Relaxed structures: BaGe2As2

The amount of P in BaGe2As2 was varied, by putting it in place of one As atom in cells of 40 and 20 atoms. In each cell the atoms and the lattice relaxed.

P substituting for As in BaGe2As2 (P42mc), 6.25% P, relaxed in HSE06:
40
Lattice="-7.8331 7.8406 0.0013 -7.8292 -7.8367 0.0007 7.83 -0.0016 8.6936" pbc="T T T"
Ba -7.843 -3.911 0.206
Ba -7.82 3.92 0.195
Ge -11.75 -1.282 0.944
Ge -3.914 -1.288 0.942
Ge -11.747 1.278 0.94
Ge -3.932 1.279 0.925
As -5.901 -6.03 2.223
As -9.759 -1.796 2.225
As -5.902 -1.817 2.229
As -1.921 -1.805 2.224
As -9.755 1.807 2.213
As -5.906 1.813 2.228
As -1.941 1.812 2.203
As -5.909 6.034 2.23
Ge -5.201 -3.926 3.202
Ge -2.613 -3.922 3.185
Ge -5.209 3.924 3.197
Ge -2.616 3.923 3.19
Ba -7.841 0.005 4.335
Ba 0.004 0.039 4.353
Ba -3.92 -0.008 4.55
Ba 3.901 0.018 4.566
Ge -6.524 -3.956 5.311
Ge -1.288 -3.922 5.287
Ge -6.559 3.918 5.284
Ge -1.267 3.903 5.285
As -1.834 -5.908 6.568
As -6.028 -1.937 6.564
As -1.807 -1.933 6.574
As 1.81 -1.936 6.566
As -6.031 1.932 6.571
As -1.812 1.924 6.571
P 1.83 1.988 6.564
As -1.801 5.897 6.564
Ge -3.922 -2.625 7.543
Ge 3.921 -2.631 7.539
Ge -3.921 2.622 7.544
Ge 3.863 2.618 7.518
Ba -7.838 0.002 8.683
Ba 0.057 0.023 8.654

P substituting for As in BaGe2As2 (P42mc), 6.25% P, relaxed in PBEsol:
40
Lattice="-7.7714 7.7798 0.0002 -7.7653 -7.7737 0.0007 7.7679 -0.0033 8.6118" pbc="T T T"
Ba -0.005 -0.002 0.004
Ba -7.78 -3.88 0.204
Ba -7.756 3.888 0.192
Ge -11.658 -1.269 0.929
Ge -3.881 -1.276 0.931
Ge -11.654 1.267 0.924
Ge -3.902 1.265 0.912
As -5.881 -6.008 2.206
As -5.883 -1.777 2.215
As -1.874 -1.764 2.212
As -9.652 -1.749 2.208
As -9.649 1.767 2.195
As -5.886 1.774 2.216
As -1.899 1.773 2.188
As -5.892 6.014 2.216
Ge -2.585 -3.891 3.136
Ge -5.17 3.895 3.149
Ge -2.588 3.895 3.14
Ge -5.162 -3.895 3.154
Ba -7.777 0.008 4.311
Ba 0.007 0.046 4.333
Ba -3.888 -0.011 4.507
Ba 3.869 0.017 4.524
Ge -1.276 -3.892 5.233
Ge -6.509 3.887 5.227
Ge -1.255 3.871 5.228
Ge -6.475 -3.926 5.254
As -1.793 -5.891 6.515
As -6.006 -1.895 6.507
As -1.766 -1.891 6.519
As 1.77 -1.895 6.51
As -6.008 1.891 6.514
As -1.774 1.881 6.516
P 1.788 1.945 6.507
As -1.762 5.877 6.506
Ge 3.83 2.589 7.431
Ge -3.89 -2.601 7.454
Ge 3.89 -2.605 7.452
Ge -3.89 2.599 7.456
Ba 0.064 0.023 8.588

P substituting for As in BaGe2As2 (P42mc), 6.25% P, relaxed in r2SCAN:
40
Lattice="-7.8449 7.8521 0.0017 -7.8414 -7.8486 0.0008 7.8418 -0.0013 8.6954" pbc="T T T"
Ba -7.855 -3.918 0.207
Ba -7.833 3.926 0.199
Ge -11.768 -1.283 0.944
Ge -3.921 -1.289 0.943
Ge -11.764 1.279 0.939
Ge -3.939 1.279 0.925
As -5.907 -6.033 2.219
As -9.777 -1.804 2.224
As -5.909 -1.826 2.228
As -1.927 -1.813 2.223
As -9.773 1.815 2.212
As -5.913 1.821 2.227
As -1.947 1.82 2.201
As -5.915 6.038 2.229
Ge -5.21 -3.933 3.206
Ge -2.616 -3.928 3.189
Ge -5.218 3.93 3.2
Ge -2.618 3.929 3.194
Ba -7.852 0.005 4.337
Ba 0.005 0.039 4.353
Ba -3.926 -0.009 4.553
Ba 3.907 0.018 4.568
Ge -6.536 -3.962 5.313
Ge -1.289 -3.927 5.288
Ge -6.57 3.925 5.286
Ge -1.268 3.909 5.286
As -1.842 -5.914 6.568
As -6.032 -1.943 6.564
As -1.816 -1.938 6.573
As 1.818 -1.94 6.565
As -6.035 1.939 6.57
As -1.819 1.93 6.571
P 1.838 1.994 6.565
As -1.811 5.903 6.563
Ge -3.928 -2.628 7.548
Ge 3.926 -2.633 7.543
Ge -3.927 2.625 7.548
Ge 3.87 2.62 7.523
Ba -7.851 0.001 8.685
Ba 0.057 0.021 8.658

P substituting for As in BaGe2As2 (P42mc), 6.25% P, relaxed in r2SCAN+rVV10:
40
Lattice="-7.806 7.813 0.0008 -7.8016 -7.8087 0.0009 7.8029 -0.0022 8.6442" pbc="T T T"
Ba -7.812 -3.898 0.204
Ba -7.789 3.906 0.195
Ge -11.709 -1.274 0.933
Ge -3.901 -1.281 0.933
Ge -11.706 1.272 0.929
Ge -3.919 1.272 0.916
As -5.885 -6.009 2.209
As -9.72 -1.786 2.211
As -5.887 -1.81 2.217
As -1.908 -1.797 2.212
As -9.716 1.8 2.199
As -5.89 1.806 2.216
As -1.93 1.805 2.19
As -5.894 6.015 2.218
Ge -5.182 -3.912 3.182
Ge -2.603 -3.907 3.165
Ge -5.19 3.911 3.177
Ge -2.605 3.91 3.169
Ba -7.813 0.006 4.323
Ba 0.005 0.04 4.34
Ba -3.906 -0.012 4.524
Ba 3.888 0.011 4.537
Ge -6.538 3.905 5.25
Ge -1.261 3.89 5.249
Ge -6.504 -3.942 5.276
Ge -1.281 -3.908 5.252
As -1.826 -5.892 6.531
As -6.008 -1.925 6.527
As -1.8 -1.921 6.536
As 1.802 -1.923 6.529
As -6.011 1.921 6.533
As -1.805 1.913 6.534
P 1.821 1.974 6.526
As -1.795 5.881 6.526
Ge -3.908 -2.617 7.499
Ge 3.907 -2.621 7.495
Ge -3.908 2.613 7.499
Ge 3.85 2.605 7.474
Ba 0.054 0.021 8.619
Ba 7.797 -0.003 8.643

P substituting for As in BaGe2As2 (P42mc), 12.5% P, relaxed in HSE06:
20
Lattice="7.8197 -0.0043 -0.0018 -0.0043 7.834 0.0002 -0.002 0.0002 8.6792" pbc="T T T"
Ba 0 3.922 0.193
Ge 3.893 1.269 0.925
Ge 3.904 6.54 0.947
As 1.919 1.81 2.223
As 5.889 1.806 2.187
As 1.915 6.016 2.232
As 5.901 6.035 2.221
Ge 2.625 3.911 3.2
Ge 5.215 3.915 3.177
Ba 7.814 0.037 4.34
Ba 3.891 0.003 4.552
Ge 1.296 3.875 5.302
Ge 6.545 3.894 5.278
As 5.979 1.916 6.556
P 1.821 1.984 6.554
As 1.802 5.893 6.55
As 6.016 5.889 6.555
Ge 3.852 2.61 7.509
Ge 3.905 5.201 7.531
Ba 0.049 0.022 8.636

P substituting for As in BaGe2As2 (P42mc), 12.5% P, relaxed in PBEsol:
20
Lattice="7.7588 -0.0063 -0.0006 -0.0063 7.7749 -0.001 -0.0007 -0.0011 8.5943" pbc="T T T"
Ba 0 3.891 0.186
Ge 3.861 1.253 0.914
Ge 3.872 6.49 0.938
As 1.876 1.773 2.208
As 5.871 1.766 2.168
As 1.868 5.994 2.218
As 5.885 6.016 2.205
Ge 5.183 3.885 3.126
Ge 2.602 3.882 3.153
Ba 7.756 0.045 4.318
Ba 3.86 0 4.507
Ge 1.281 3.842 5.246
Ge 6.494 3.861 5.224
P 1.782 1.94 6.495
As 5.954 1.87 6.501
As 1.762 5.872 6.489
As 5.993 5.869 6.497
Ge 3.819 2.582 7.422
Ge 3.874 5.165 7.441
Ba 0.058 0.02 8.564

P substituting for As in BaGe2As2 (P42mc), 12.5% P, relaxed in r2SCAN:
20
Lattice="7.8319 -0.0038 -0.0023 -0.0038 7.846 0.0004 -0.0025 0.0004 8.6813" pbc="T T T"
Ba -0.002 3.927 0.195
Ge 3.899 1.27 0.925
Ge 3.91 6.552 0.947
As 1.925 1.819 2.221
As 5.895 1.815 2.186
As 1.921 6.02 2.23
As 5.908 6.039 2.219
Ge 2.627 3.917 3.205
Ge 5.224 3.921 3.181
Ba 7.827 0.038 4.339
Ba 3.897 0.003 4.553
Ge 1.296 3.883 5.304
Ge 6.556 3.901 5.28
As 5.985 1.921 6.555
P 1.829 1.99 6.553
As 1.81 5.901 6.55
As 6.019 5.897 6.554
Ge 3.859 2.612 7.513
Ge 3.911 5.211 7.535
Ba 0.048 0.021 8.64

P substituting for As in BaGe2As2 (P42mc), 12.5% P, relaxed in r2SCAN+rVV10:
20
Lattice="7.7926 -0.0045 -0.0018 -0.0045 7.8066 0.0003 -0.002 0.0003 8.6306" pbc="T T T"
Ba 0.001 3.907 0.191
Ge 3.878 1.261 0.916
Ge 3.89 6.519 0.938
As 1.907 1.804 2.21
As 5.872 1.798 2.173
As 1.903 5.996 2.22
As 5.886 6.016 2.208
Ge 2.616 3.898 3.182
Ge 5.199 3.901 3.157
Ba 7.789 0.039 4.328
Ba 3.879 0.004 4.525
Ge 6.524 3.881 5.244
Ge 1.288 3.862 5.268
As 5.96 1.905 6.521
P 1.813 1.971 6.516
As 1.794 5.879 6.512
As 5.995 5.874 6.517
Ge 3.839 2.599 7.466
Ge 3.891 5.184 7.488
Ba 0.048 0.019 8.601
